Relaxed structures: CoNiSi4

Films of CoNiSi4 with (110) faces were cut to different thicknesses. Each has the bulk's composition, and bare surfaces. The in-plane lattice was held at the bulk's, and all atoms relaxed.

CoNiSi4 (I41/amd), relaxed in PBEsol (VASP):
{"group": "I4_1/amd", "origin": 2, "cell": {"a": 5.33, "c": 10.679}, "sites": [["Co", "4b", 0, 0.25, 0.375], ["Ni", "4a", 0, 0.25, 0.875], ["Si", "16f", 0.2465, 0, 0.5]]}

The (110) surface of CoNiSi4 (I41/amd), 3.8 Å film, relaxed in PBEsol (VASP):
12
Lattice="6.5354 0.0011 0 -2.189 6.1579 0 0 0 14.9109" pbc="T T F"
Ni -1.094 3.079 6.421
Co 3.268 0.001 6.453
Si 5.48 0.714 6.579
Si 3.201 2.325 6.581
Si 1.146 3.834 6.581
Si -1.134 5.445 6.579
Si 2.212 0.713 8.332
Si -0.067 2.324 8.33
Si 4.414 3.835 8.33
Si 2.134 5.446 8.332
Co 0 0 8.458
Ni 2.173 3.079 8.49

The (110) surface of CoNiSi4 (I41/amd), 5.7 Å film, relaxed in PBEsol (VASP):
18
Lattice="6.5354 0.0011 0 -2.189 6.1579 0 0 0 16.7952" pbc="T T F"
Si 5.442 0.747 6.535
Si 3.233 2.31 6.488
Ni -1.094 3.079 6.514
Si 1.114 3.849 6.488
Si -1.096 5.412 6.535
Co 3.268 0.001 6.558
Co 0 0 8.398
Si 2.18 0.759 8.392
Si -0.015 2.309 8.403
Ni 2.173 3.079 8.398
Si 4.362 3.85 8.403
Si 2.166 5.4 8.392
Co -1.094 3.079 10.237
Ni 3.268 0.001 10.281
Si 5.466 0.781 10.26
Si 3.253 2.339 10.307
Si 1.093 3.82 10.307
Si -1.12 5.378 10.26

The (110) surface of CoNiSi4 (I41/amd), 7.5 Å film, relaxed in PBEsol (VASP):
24
Lattice="6.5354 0.0011 0 -2.189 6.1579 0 0 0 18.6796" pbc="T T F"
Co 3.268 0.001 6.48
Si 5.494 0.708 6.515
Si 3.192 2.335 6.483
Ni -1.094 3.079 6.466
Si 1.154 3.824 6.483
Si -1.147 5.451 6.515
Si 2.182 0.75 8.325
Si -0.015 2.3 8.347
Si 4.361 3.859 8.347
Si 2.165 5.409 8.325
Co 0 0 8.482
Ni 2.173 3.079 8.466
Ni 3.268 0.001 10.213
Co -1.094 3.079 10.198
Si 5.455 0.78 10.332
Si -1.109 5.379 10.332
Si 3.259 2.33 10.355
Si 1.087 3.829 10.355
Ni 0 0 12.214
Si 2.249 0.745 12.197
Si -0.053 2.372 12.164
Co 2.173 3.079 12.199
Si 4.399 3.787 12.164
Si 2.098 5.414 12.197
